Computed properties of MgZn2CdS2Se2 (Pm)

MgZn2CdS2Se2 was derived from MgCd3S2Se2 (Pm; itself made from CdS by substitution) by replacing 66.7% of the Cd by Zn in an ordered pattern.

r2SCAN: meta-GGA DFT (our DFT code), gave the structure
HSE06: hybrid DFT (our DFT code), relaxed for itself
PBEsol: plane-wave DFT (our DFT code), relaxed for itself

Computing times, on virtual CPUs of a shared AMD EPYC server
Method | k-points | One run
r2SCAN (our DFT code) | 4×6×4 | 71 s on 1 CPU
PBEsol (our DFT code) | 4×6×4 | 43 s on 1 CPU
SCAN+rVV10 (VASP) | 4×6×4 | not given
HSE06 (our DFT code) | 3×4×3 | 90 s on 1 CPU
One run is the wall time to compute the 8-atom cell from scratch, at fixed geometry with those k-points, plus any analysis of its bands, orbitals and charges, which differs between methods. Semilocal runs correct the energies, forces and stresses of HSE06 (our DFT code) for a coarse k-mesh, and a single run's time leaves them out.

The formation energy's elemental references include the S8 molecule. The HSE06 k-mesh is coarse, which can put its gap about 0.05 eV off.

data_MgZn2CdS2Se2
_symmetry_space_group_name_H-M 'Pm'
_symmetry_Int_Tables_number 6
_cell_length_a 7.031
_cell_length_b 4.027
_cell_length_c 7.031
_cell_angle_alpha 90
_cell_angle_beta 110.23
_cell_angle_gamma 90
loop_
_atom_site_label
_atom_site_fract_x
_atom_site_fract_y
_atom_site_fract_z
Mg1 0.5114 0 0.5055
S1 0.8807 0 0.6099
S2 0.8632 0.5 0.1379
Se1 0.3669 0.5 0.6302
Se2 0.388 0 0.1216
Cd1 0.991 0 0.9962
Zn1 0.9903 0.5 0.4966
Zn2 0.5085 0.5 0.0021

Mg has 1 S at 2.44 and 3 Se at 2.53 to 2.54 Å; Cd has 3 S at 2.54 to 2.55 and 1 Se at 2.62 Å.

At 0 K, r2SCAN finds no imaginary vibration at the zone centre.

Property | r2SCAN | HSE06 | PBEsol
Band gap (eV) | 2.02 | 2.53 | 1.41
Formation energy (eV/atom) | −1.020 | −1.001 | −0.826
Volume per atom (Å³) | 23.35 | 23.61 | 22.94
Mean static permittivity | 8.6 | n/a | 9.2
Bulk modulus (GPa) | n/a | 60 | 62
Harmonic-mean electron mass (m_e) | 0.173 | 0.176 | 0.139

In r2SCAN the gap is direct; the valence edge is mainly Se p and S p. Local-orbital LDA in the program CP2K has no result, as its relaxation didn't settle in 14 steps.